Relaxed structures: Si2N2O

A uniaxial stress strained Si2N2O along [001]. Positive strain is tensile. The atoms and the rest of the lattice relaxed, so that the only stress is the imposed one.

Si2N2O (Cmc21), -1% uniaxial strain along [001], relaxed in PBE (VASP):
{"group": "Cmc2_1", "cell": {"a": 8.979, "b": 5.553, "c": 4.847}, "sites": [["N", "8b", 0.2184, 0.1239, 0.883], ["O", "4a", 0, 0.2111, 0.2826], ["Si", "8b", 0.1765, 0.151, 0.2294]]}

Si2N2O (Cmc21), -0.5% uniaxial strain along [001], relaxed in PBE (VASP):
{"group": "Cmc2_1", "cell": {"a": 8.972, "b": 5.55, "c": 4.871}, "sites": [["N", "8b", 0.219, 0.1236, 0.884], ["O", "4a", 0, 0.21, 0.2806], ["Si", "8b", 0.1768, 0.1507, 0.2293]]}

Si2N2O (Cmc21), +0.5% uniaxial strain along [001], relaxed in PBE (VASP):
{"group": "Cmc2_1", "cell": {"a": 8.959, "b": 5.545, "c": 4.92}, "sites": [["N", "8b", 0.2203, 0.1232, 0.8861], ["O", "4a", 0, 0.2076, 0.2768], ["Si", "8b", 0.1775, 0.1499, 0.2291]]}

Si2N2O (Cmc21), +1% uniaxial strain along [001], relaxed in PBE (VASP):
{"group": "Cmc2_1", "cell": {"a": 8.953, "b": 5.543, "c": 4.945}, "sites": [["N", "8b", 0.2209, 0.123, 0.8872], ["O", "4a", 0, 0.2064, 0.2749], ["Si", "8b", 0.1778, 0.1495, 0.229]]}

Si2N2O (Cmc21), +1% uniaxial strain along [001], other dimensions held, relaxed in PBE (VASP):
{"group": "Cmc2_1", "cell": {"a": 8.966, "b": 5.548, "c": 4.945}, "sites": [["N", "8b", 0.2212, 0.1229, 0.8873], ["O", "4a", 0, 0.2052, 0.2744], ["Si", "8b", 0.1779, 0.1494, 0.2291]]}
